Au8Bi2Sb (C2/m)

This crystal was modelled from Ag8Sn2Sb (C2/m) by replacing Sn by In, then replacing Ag by Au, then replacing In by Bi.

VASP relaxed the cell in r2SCAN, with PBE PAW potentials (Sb, Au, Bi_d), a 450 eV cutoff, Gaussian smearing of 0.1 eV. A copy was also relaxed with PBEsol (VASP) and the machine-learned potential PET-MAD-S 1.6.

Computing times, on virtual CPUs of a shared AMD EPYC server
Method | k-points | One run
r2SCAN (VASP) | 6×6×8 | not given
r2SCAN (GPAW) | 6×6×8 | 9.6 min on 8 CPUs
PBEsol (VASP) | 6×6×8 | not given
MS1 (VASP) | 6×6×8 | not given
PET-MAD-S 1.6 | n/a | under 1 s on 1 CPU
One run is the wall time to compute the 11-atom cell from scratch, at fixed geometry with those k-points, plus any analysis of its bands, orbitals and charges, which differs between methods.

The density of states is a broadened average over interpolated bands, and can be 20% or more from the value at the Fermi level itself.

The crystal is monoclinic (C2/m). Its primitive cell in POSCAR format:
Au8Bi2Sb
1.0
4.3746 -6.7741 -0.7584
4.3746 6.7741 -0.7584
-3.6095 0 4.5802
Au Bi Sb
8 2 1
Direct
0.7755 0.2245 0
0.2245 0.7755 0
0.4026 0.4026 0.1762
0.5974 0.5974 0.8238
0.1077 0.3207 0.6073
0.8923 0.6793 0.3927
0.6793 0.8923 0.3927
0.3207 0.1077 0.6073
0.7051 0.2949 0.5
0.2949 0.7051 0.5
0 0 0

Property | Method and value
Formation energy (eV/atom) | r2SCAN gives 0.070, PBEsol gives 0.042, PET-MAD-S 1.6 gives 0.081
Volume per atom (Å³) | r2SCAN gives 21.31, PBEsol gives 20.56, PET-MAD-S 1.6 gives 21.33
Bulk modulus (GPa) | PET-MAD-S 1.6 gives 105
Density of states within 0.4 eV of E_F (states/eV per atom) | r2SCAN gives 0.37, PBEsol gives 0.37

It has no band gap in r2SCAN.

At 0 K, PET-MAD-S 1.6 finds a vibration that is very soft or unstable. In r2SCAN it is unstable against its elements.